WRu3IrSi5 (P4mm)

This crystal was derived from WRu3CoSi5 (P4mm; itself made from RuSi by substitution) by replacing Co by Ir.

Structure relaxed by r2SCAN in our DFT code. Relaxed separately: the hybrid HSE06 (our DFT code), PBEsol (our DFT code) and the machine-learned potential MACE-MPA-0.

Computing times, on virtual CPUs of a shared AMD EPYC server
Method | k-points | One run
r2SCAN (our DFT code) | 11×11×2 | 86 s on 1 CPU
r2SCAN (VASP) | 11×11×2 | not given
PBEsol (our DFT code) | 11×11×2 | 47 s on 1 CPU
OFR2 (VASP) | 11×11×2 | not given
r2SCAN (our DFT code, second run) | 11×11×2 | 43 s on 1 CPU
HSE06 (our DFT code) | 10×10×2 | 1.7 min on 4 CPUs
MACE-MPA-0 | n/a | under 1 s on 1 CPU
One run is the wall time to compute the 10-atom cell from scratch, at fixed geometry with those k-points, plus any analysis of its bands, orbitals and charges, which differs between methods.

HSE06 tends to make a metal's bands too wide and its moments too large, so a GGA is often nearer to measurement. The density of states is a broadened average over interpolated bands, and can be 20% or more from the value at the Fermi level itself.

The crystal is tetragonal (P4mm). Its primitive cell in JSON:
{"lattice_angstrom": [[-2.9443, 0.0, 0.0], [0.0, -2.9443, 0.0], [0.0, 0.0, 14.8229]], "species": ["Si", "Si", "Si", "Si", "Si", "Ir", "Ru", "Ru", "Ru", "W"], "fractional": [[0.5, 0.5, 0.1011], [0.5, 0.5, 0.296], [0.5, 0.5, 0.5016], [0.5, 0.5, 0.6962], [0.5, 0.5, 0.9055], [0.0, 0.0, 0.8022], [0.0, 0.0, 0.9971], [0.0, 0.0, 0.1938], [0.0, 0.0, 0.6067], [0.0, 0.0, 0.3998]]}

Formation energy (eV/atom): r2SCAN gives −0.403, HSE06 gives −0.533, PBEsol gives −0.496, MACE-MPA-0 gives −0.430
Volume per atom (Å³): r2SCAN gives 12.85, HSE06 gives 12.75, PBEsol gives 12.81, MACE-MPA-0 gives 13.00
Density of states at E_F (states/eV per atom): r2SCAN gives 0.41, HSE06 gives 0.27, PBEsol gives 0.45
Highest phonon at Γ (cm⁻¹): PBEsol gives 451, MACE-MPA-0 gives 384

It has no band gap in r2SCAN, and the states at the Fermi level are mainly W d, Ir d and Ru d. It has none in HSE06 either.

At 0 K, PBEsol finds no imaginary vibration at the zone centre, though MACE-MPA-0 finds a vibration that is very soft or unstable.